Relaxed structures: Al4P3As

Biaxial strain was applied to Al4P3As in the (010) plane. Positive strain is tensile. Indices refer to the conventional cell of the ordered crystal (Amm2). On the cubic axes of the simpler crystal in which P and As aren't told apart, (010) is of the type {110}. The atoms and the rest of the lattice relaxed, so that the only stress is the imposed one.

Al4P3As (Amm2), relaxed in r2SCAN (VASP):
{"group": "Amm2", "cell": {"a": 3.906, "b": 7.81, "c": 11.04}, "sites": [["Al", "2a", 0, 0, 0.5044], ["Al", "2a", 0, 0, 0.9998], ["Al", "4e", 0.5, 0.2452, 0.7479], ["As", "2b", 0.5, 0, 0.3746], ["P", "2b", 0.5, 0, 0.8753], ["P", "4d", 0, 0.2497, 0.1251]]}

Al4P3As (Amm2), -1.5% biaxial strain in the (010) plane, relaxed in r2SCAN (VASP):
{"group": "Amm2", "cell": {"a": 3.848, "b": 7.885, "c": 10.874}, "sites": [["Al", "2a", 0, 0, 0.0008], ["Al", "2a", 0, 0, 0.5054], ["Al", "4e", 0.5, 0.2451, 0.7488], ["As", "2b", 0.5, 0, 0.3734], ["P", "2b", 0.5, 0, 0.8746], ["P", "4d", 0, 0.2498, 0.1241]]}

Al4P3As (Amm2), -1.5% biaxial strain in the (010) plane, relaxed in PBEsol (VASP):
{"group": "Amm2", "cell": {"a": 3.849, "b": 7.893, "c": 10.872}, "sites": [["Al", "2a", 0, 0, 0.0008], ["Al", "2a", 0, 0, 0.5057], ["Al", "4e", 0.5, 0.2448, 0.7488], ["As", "2b", 0.5, 0, 0.3733], ["P", "2b", 0.5, 0, 0.8745], ["P", "4d", 0, 0.2495, 0.124]]}

Al4P3As (Amm2), -3% biaxial strain in the (010) plane, relaxed in r2SCAN (VASP):
{"group": "Amm2", "cell": {"a": 3.789, "b": 7.969, "c": 10.709}, "sites": [["Al", "2a", 0, 0, 0.0021], ["Al", "2a", 0, 0, 0.5065], ["Al", "4e", 0.5, 0.245, 0.7499], ["As", "2b", 0.5, 0, 0.3719], ["P", "2b", 0.5, 0, 0.8737], ["P", "4d", 0, 0.2499, 0.123]]}

Al4P3As (Amm2), -3% biaxial strain in the (010) plane, relaxed in PBEsol (VASP):
{"group": "Amm2", "cell": {"a": 3.79, "b": 7.984, "c": 10.706}, "sites": [["Al", "2a", 0, 0, 0.0023], ["Al", "2a", 0, 0, 0.5068], ["Al", "4e", 0.5, 0.2446, 0.75], ["As", "2b", 0.5, 0, 0.3716], ["P", "2b", 0.5, 0, 0.8737], ["P", "4d", 0, 0.2497, 0.1228]]}

Al4P3As (Amm2), -4.5% biaxial strain in the (010) plane, relaxed in r2SCAN (VASP):
{"group": "Amm2", "cell": {"a": 3.731, "b": 8.062, "c": 10.543}, "sites": [["Al", "2a", 0, 0, 0.0036], ["Al", "2a", 0, 0, 0.5077], ["Al", "4e", 0.5, 0.2448, 0.7512], ["As", "2b", 0.5, 0, 0.3702], ["P", "2b", 0.5, 0, 0.8727], ["P", "4d", 0, 0.25, 0.6216]]}

Al4P3As (Amm2), -4.5% biaxial strain in the (010) plane, relaxed in PBEsol (VASP):
{"group": "Amm2", "cell": {"a": 3.731, "b": 8.086, "c": 10.54}, "sites": [["Al", "2a", 0, 0, 0.0042], ["Al", "2a", 0, 0, 0.5081], ["Al", "4e", 0.5, 0.2444, 0.7514], ["As", "2b", 0.5, 0, 0.3696], ["P", "2b", 0.5, 0, 0.8727], ["P", "4d", 0, 0.25, 0.6213]]}

Al4P3As (Amm2), -4.5% biaxial strain in the (010) plane, other dimensions held, relaxed in r2SCAN (VASP):
{"group": "Amm2", "cell": {"a": 3.731, "b": 7.81, "c": 10.543}, "sites": [["Al", "2a", 0, 0, 0.0022], ["Al", "2a", 0, 0, 0.5066], ["Al", "4e", 0.5, 0.2448, 0.7499], ["As", "2b", 0.5, 0, 0.3718], ["P", "2b", 0.5, 0, 0.8738], ["P", "4d", 0, 0.2496, 0.1229]]}

Al4P3As (Amm2), -4.5% biaxial strain in the (010) plane, other dimensions held, relaxed in PBEsol (VASP):
{"group": "Amm2", "cell": {"a": 3.731, "b": 7.811, "c": 10.54}, "sites": [["Al", "2a", 0, 0, 0.0025], ["Al", "2a", 0, 0, 0.5067], ["Al", "4e", 0.5, 0.2443, 0.7499], ["As", "2b", 0.5, 0, 0.3714], ["P", "2b", 0.5, 0, 0.874], ["P", "4d", 0, 0.2496, 0.1228]]}
